Relaxed structures: Ta4AuSiC2

In Ta4AuSiC2, one Au atom in 4 was replaced by Cu or Cd. All runs used one cell of 32 atoms, in which the atoms and the lattice relaxed.

Ta4AuSiC2 (P-6m2), relaxed in r2SCAN+SOC:
{"group": "P-6m2", "cell": {"a": 3.198, "c": 12.852}, "sites": [["Au", "1a", 0, 0, 0], ["C", "2i", "2/3", "1/3", 0.2598], ["Si", "1d", "1/3", "2/3", 0.5], ["Ta", "2g", 0, 0, 0.3542], ["Ta", "2h", "1/3", "2/3", 0.1711]]}

Ta4AuSiC2 (P-6m2), relaxed in HSE06:
{"group": "P-6m2", "cell": {"a": 3.192, "c": 12.88}, "sites": [["Au", "1a", 0, 0, 0], ["C", "2i", "2/3", "1/3", 0.2607], ["Si", "1d", "1/3", "2/3", 0.5], ["Ta", "2g", 0, 0, 0.3541], ["Ta", "2h", "1/3", "2/3", 0.1727]]}

Ta4AuSiC2 (P-6m2), relaxed in HISS:
{"group": "P-6m2", "cell": {"a": 3.181, "c": 12.855}, "sites": [["Au", "1a", 0, 0, 0], ["C", "2i", "2/3", "1/3", 0.261], ["Si", "1d", "1/3", "2/3", 0.5], ["Ta", "2g", 0, 0, 0.3544], ["Ta", "2h", "1/3", "2/3", 0.1731]]}

Cu substituting for Au in Ta4AuSiC2 (P-6m2), 1 in 4, relaxed in r2SCAN:
{"group": "P-6m2", "cell": {"a": 6.381, "c": 12.846}, "sites": [["Au", "3j", 0.3321, 0.1661, 0], ["C", "2i", "2/3", "1/3", 0.2574], ["C", "6n", 0.1669, 0.3338, 0.2595], ["Cu", "1c", "1/3", "2/3", 0], ["Si", "1b", 0, 0, 0.5], ["Si", "3k", 0.5009, 0.0019, 0.5], ["Ta", "2g", 0, 0, 0.1705], ["Ta", "2h", "1/3", "2/3", 0.3547], ["Ta", "6n", 0.0033, 0.5017, 0.1695], ["Ta", "6n", 0.3337, 0.1669, 0.3534]]}

Cu substituting for Au in Ta4AuSiC2 (P-6m2), 1 in 4, relaxed in PBEsol:
{"group": "P-6m2", "cell": {"a": 6.305, "c": 12.943}, "sites": [["Au", "3j", 0.3321, 0.1661, 0], ["C", "2i", "2/3", "1/3", 0.2565], ["C", "6n", 0.1669, 0.3339, 0.2585], ["Cu", "1c", "1/3", "2/3", 0], ["Si", "1b", 0, 0, 0.5], ["Si", "3k", 0.5012, 0.0024, 0.5], ["Ta", "2g", 0, 0, 0.1691], ["Ta", "2h", "1/3", "2/3", 0.3525], ["Ta", "6n", 0.0031, 0.5016, 0.1682], ["Ta", "6n", 0.3338, 0.1669, 0.3513]]}

Cu substituting for Au in Ta4AuSiC2 (P-6m2), 1 in 4, relaxed in r2SCAN+SOC:
{"group": "P-6m2", "cell": {"a": 6.373, "c": 12.846}, "sites": [["Au", "3j", 0.3324, 0.1662, 0], ["C", "2i", "2/3", "1/3", 0.257], ["C", "6n", 0.1669, 0.3338, 0.2591], ["Cu", "1c", "1/3", "2/3", 0], ["Si", "1b", 0, 0, 0.5], ["Si", "3k", 0.5009, 0.0018, 0.5], ["Ta", "2g", 0, 0, 0.1699], ["Ta", "2h", "1/3", "2/3", 0.3544], ["Ta", "6n", 0.0033, 0.5016, 0.1691], ["Ta", "6n", 0.3337, 0.1669, 0.3532]]}

Cu substituting for Au in Ta4AuSiC2 (P-6m2), 1 in 4, relaxed in HSE06:
{"group": "P-6m2", "cell": {"a": 6.364, "c": 12.87}, "sites": [["Au", "3j", 0.3328, 0.1664, 0], ["C", "2i", "2/3", "1/3", 0.2582], ["C", "6n", 0.1668, 0.3337, 0.2602], ["Cu", "1c", "1/3", "2/3", 0], ["Si", "1b", 0, 0, 0.5], ["Si", "3k", 0.5009, 0.0019, 0.5], ["Ta", "2g", 0, 0, 0.1714], ["Ta", "2h", "1/3", "2/3", 0.3544], ["Ta", "6n", 0.003, 0.5015, 0.1711], ["Ta", "6n", 0.3336, 0.1668, 0.3531]]}

Cu substituting for Au in Ta4AuSiC2 (P-6m2), 1 in 4, relaxed in HISS:
{"group": "P-6m2", "cell": {"a": 6.343, "c": 12.846}, "sites": [["Au", "3j", 0.3326, 0.1663, 0], ["C", "2i", "2/3", "1/3", 0.2584], ["C", "6n", 0.1669, 0.3337, 0.2604], ["Cu", "1c", "1/3", "2/3", 0], ["Si", "1b", 0, 0, 0.5], ["Si", "3k", 0.5011, 0.0021, 0.5], ["Ta", "2g", 0, 0, 0.1718], ["Ta", "2h", "1/3", "2/3", 0.3548], ["Ta", "6n", 0.0031, 0.5015, 0.1715], ["Ta", "6n", 0.3336, 0.1668, 0.3534]]}

Cd substituting for Au in Ta4AuSiC2 (P-6m2), 1 in 4, relaxed in r2SCAN:
{"group": "P-6m2", "cell": {"a": 6.4, "c": 12.956}, "sites": [["Au", "3j", 0.3379, 0.1689, 0], ["C", "2i", "2/3", "1/3", 0.2622], ["C", "6n", 0.1663, 0.3326, 0.2616], ["Cd", "1c", "1/3", "2/3", 0], ["Si", "1b", 0, 0, 0.5], ["Si", "3k", 0.5003, 0.0006, 0.5], ["Ta", "2g", 0, 0, 0.1714], ["Ta", "2h", "1/3", "2/3", 0.3559], ["Ta", "6n", 0.3325, 0.1662, 0.3554], ["Ta", "6n", 0.501, 0.002, 0.1754]]}

Cd substituting for Au in Ta4AuSiC2 (P-6m2), 1 in 4, relaxed in PBEsol:
{"group": "P-6m2", "cell": {"a": 6.317, "c": 13.074}, "sites": [["Au", "3j", 0.3374, 0.1687, 0], ["C", "2i", "2/3", "1/3", 0.2611], ["C", "6n", 0.1664, 0.3328, 0.2604], ["Cd", "1c", "1/3", "2/3", 0], ["Si", "1b", 0, 0, 0.5], ["Si", "3k", 0.5004, 0.0008, 0.5], ["Ta", "2g", 0, 0, 0.1698], ["Ta", "2h", "1/3", "2/3", 0.3534], ["Ta", "6n", 0.3325, 0.1663, 0.353], ["Ta", "6n", 0.5011, 0.0021, 0.1736]]}

Cd substituting for Au in Ta4AuSiC2 (P-6m2), 1 in 4, relaxed in r2SCAN+SOC:
{"group": "P-6m2", "cell": {"a": 6.39, "c": 12.962}, "sites": [["Au", "3j", 0.3388, 0.1694, 0], ["C", "2i", "2/3", "1/3", 0.2619], ["C", "6n", 0.1663, 0.3325, 0.2613], ["Cd", "1c", "1/3", "2/3", 0], ["Si", "1b", 0, 0, 0.5], ["Si", "3k", 0.5003, 0.0006, 0.5], ["Ta", "2g", 0, 0, 0.1707], ["Ta", "2h", "1/3", "2/3", 0.3557], ["Ta", "6n", 0.3324, 0.1662, 0.3551], ["Ta", "6n", 0.501, 0.0021, 0.175]]}

Cd substituting for Au in Ta4AuSiC2 (P-6m2), 1 in 4, relaxed in HSE06:
{"group": "P-6m2", "cell": {"a": 6.385, "c": 12.967}, "sites": [["Au", "3j", 0.3369, 0.1684, 0], ["C", "2i", "2/3", "1/3", 0.2628], ["C", "6n", 0.1663, 0.3327, 0.2623], ["Cd", "1c", "1/3", "2/3", 0], ["Si", "1b", 0, 0, 0.5], ["Si", "3k", 0.5001, 0.0003, 0.5], ["Ta", "2g", 0, 0, 0.1729], ["Ta", "2h", "1/3", "2/3", 0.3554], ["Ta", "6n", 0.3326, 0.1663, 0.355], ["Ta", "6n", 0.501, 0.0021, 0.1765]]}

Cd substituting for Au in Ta4AuSiC2 (P-6m2), 1 in 4, relaxed in HISS:
{"group": "P-6m2", "cell": {"a": 6.363, "c": 12.944}, "sites": [["Au", "3j", 0.3369, 0.1684, 0], ["C", "2i", "2/3", "1/3", 0.263], ["C", "6n", 0.1663, 0.3327, 0.2626], ["Cd", "1c", "1/3", "2/3", 0], ["Si", "1b", 0, 0, 0.5], ["Si", "3k", 0.5002, 0.0004, 0.5], ["Ta", "2g", 0, 0, 0.1734], ["Ta", "2h", "1/3", "2/3", 0.356], ["Ta", "6n", 0.3326, 0.1663, 0.3554], ["Ta", "6n", 0.5009, 0.0018, 0.1769]]}
